HgPbAsBi (R3m)

This crystal was modelled from HgGeSbBi (R3m; itself made from InSb by substitution) by replacing Sb by As, then replacing Ge by Pb.

The geometry is from PBE (VASP, 500 eV cutoff) under symmetry constraints.

Computing times, on virtual CPUs of a shared server
Method | k-points | One run
PBE (VASP) | 10×10×10 | 4.1 min on 1 CPU
rSCAN (VASP) | 10×10×10 | 4.7 min on 2 CPUs
One run is the wall time to compute the 4-atom cell from scratch, at fixed geometry with those k-points, plus any analysis of its bands, orbitals and charges, which differs between methods.

A machine-learned potential finds that this structure, once disturbed, distorts and gains at least 80 meV per atom. The density of states is a broadened average over interpolated bands, and can be 20% or more from the value at the Fermi level itself. The Fermi velocity is from interpolated bands, which at times puts it 10 to 20% too low.

Property | PBE
Formation energy (eV/atom) | 0.184
Volume per atom (Å³) | 36.90
Density of states at E_F (states/eV per atom) | 0.49
Mean Fermi velocity (10⁵ m/s) | 4.2

It has no band gap in PBE, and the states at the Fermi level are mainly Bi p and As p. Local-orbital LDA in the program CP2K disagrees on the volume per atom, giving 33.26 Å³. The machine-learned potential MACE-MPA-0 has no result, as it relaxes the parent to another structure.

In PBE it is unstable against its elements.

The crystal is trigonal (R3m). Its primitive cell in extended XYZ format, in Å:
4
Lattice="2.3284 4.033 0 -2.3284 4.033 0 0 -2.6886 7.8599" pbc="T T T"
Pb 0 0 0.08
As 0 2.689 1.107
Hg 0 2.689 3.771
Bi 0 5.377 4.867